BaGa2O4 (Pnma)

BaGa2O4 was modelled from CaGa2O4 (Pnma) by replacing Ca by Ba.

How was it computed?
The geometry is from r2SCAN (VASP, 520 eV cutoff) under symmetry constraints. Single-point runs followed with G0W0@PBE (VASP). Values from PBEsol (VASP) and the machine-learned potential SevenNet-0 follow a separate relaxation.

Computing times, on virtual CPUs of a shared Intel Xeon server
Method | k-points | One run
r2SCAN (VASP) | 2×7×2 | 4.1 min on 12 CPUs
PBEsol (VASP) | 2×7×2 | 6 min on 4 CPUs
HSE06 (VASP) | 1×4×1 | 7.5 min on 12 CPUs
MN12-SX (VASP) | 1×4×1 | 7.9 min on 12 CPUs
G0W0@PBE (VASP) | 1×4×1 | 16 min on 16 CPUs
evGW0@r2SCAN (VASP) | 1×4×1 | 17 min on 16 CPUs
SevenNet-0 | n/a | under 1 s on 1 CPU
One run is the wall time to compute the 28-atom cell from scratch, at fixed geometry with those k-points, plus any analysis of its bands, orbitals and charges, which differs between methods.

The G0W0@PBE gap is rough, as its basis and k-mesh aren't fully converged.

Where are the atoms?
Orthorhombic, Pnma (No. 62), with a = 9.475 Å, b = 3.035 Å, c = 12.197 Å
O 4c (0.064, 1/4, 0.4242), 4c (0.302, 1/4, 0.1281), 4c (0.383, 1/4, 0.4787), 4c (0.044, 3/4, 0.1885)
Ba 4c (0.238, 1/4, 0.8264)
Ga 4c (0.084, 1/4, 0.5807), 4c (0.081, 1/4, 0.0891)

What does the calculation predict?
Property | Method and value
Band gap (eV) | r2SCAN gives 2.78, G0W0@PBE gives 3.67, PBEsol gives 2.24
Formation energy (eV/atom) | r2SCAN gives −2.258, PBEsol gives −2.131, SevenNet-0 gives −2.019
Volume per atom (Å³) | r2SCAN gives 12.53, PBEsol gives 12.25, SevenNet-0 gives 13.16
Bulk modulus (GPa) | SevenNet-0 gives 107
Harmonic-mean electron mass (m_e) | r2SCAN gives 0.360, PBEsol gives 0.312
Harmonic-mean hole mass (m_e) | PBEsol gives 1.04

In r2SCAN the gap is direct; the valence edge is mainly O p; the conduction edge is mainly Ga s and O s. The self-consistent evGW0@r2SCAN in the program VASP gives a band gap of 4.13 eV.

What is known of its stability?
At 0 K, SevenNet-0 finds no imaginary vibration in a supercell of 56 atoms.